Relaxed structures: GeSi3C3Sn

In GeSi3C3Sn, every Si atom was replaced by Ti, Nb or Pb. Each began in the structure of GeSi3C3Sn, and the atoms and the lattice relaxed within its symmetry.

GeSi3C3Sn (Pm), relaxed in PBEsol (VASP):
{"group": "Pm", "cell": {"a": 5.991, "b": 3.261, "c": 6.476, "beta": 108.17}, "sites": [["C", "1a", 0.4663, 0, 0.473], ["C", "1b", 0.0118, 0.5, 0.4684], ["C", "1b", 0.531, 0.5, 0.0823], ["Ge", "1a", 0.0183, 0, 0.009], ["Si", "1a", 0.4224, 0, 0.1561], ["Si", "1b", 0.3412, 0.5, 0.5429], ["Si", "1b", 0.8502, 0.5, 0.1681], ["Sn", "1a", 0.8589, 0, 0.6001]]}
